Crystal record: CrMoCN (C2)

This crystal was modelled from WMoCN (C2; itself made from WN by substitution) by replacing W by Cr.

Method
We optimised the atoms and lattice with plane-wave PBEsol in GPAW, keeping the symmetry. For comparison we relaxed it with the machine-learned potential PET-OMat-S and PBE (VASP).

Computing times, on virtual CPUs of a shared server
Method | k-points | One run
PBEsol (GPAW) | 9×9×7 | 3.7 min on 8 CPUs
PBE (VASP) | 9×9×7 | not given
r2SCAN (VASP) | 9×9×7 | not given
PET-OMat-S | n/a | under 1 s on 1 CPU
One run is the wall time to compute the 8-atom cell from scratch, at fixed geometry with those k-points, plus any analysis of its bands, orbitals and charges, which differs between methods.

The properties listed below are for a state with no moment on Cr. The formation energy's elemental references include diamond-cubic C. The density of states is a broadened average over interpolated bands, and can be 20% or more from the value at the Fermi level itself.

Structure
{"space_group": "C2 (No. 5)", "abc_angstrom": [6.071, 4.819, 5.554], "angles": [90, 117.37, 90], "sites": [["C", "4c", 0.0039, 0.837, 0.2625], ["N", "2b", 0, 0.3225, 0.5], ["N", "2a", 0, 0.3349, 0], ["Mo", "4c", 0.2531, 0, 0.1311], ["Cr", "4c", 0.2467, 0.001, 0.6206]]}

Stability
At 0 K, local-orbital AM05 in the program SIESTA finds no imaginary vibration at the zone centre.

Properties
Property | Method and value
Formation energy (eV/atom) | PET-OMat-S gives −0.354, PBE gives −0.298
Volume per atom (Å³) | PBEsol gives 9.02, PET-OMat-S gives 9.24, PBE gives 9.27
Bulk modulus (GPa) | PET-OMat-S gives 369
Density of states at E_F (states/eV per atom) | PBEsol gives 0.50, PBE gives 0.53
Highest phonon at Γ (cm⁻¹) | PET-OMat-S gives 690

It has no band gap in PBEsol, and the states at the Fermi level are mainly Cr d and Mo d. Local-orbital AM05 in the program SIESTA disagrees on the formation energy, giving −0.500 eV/atom.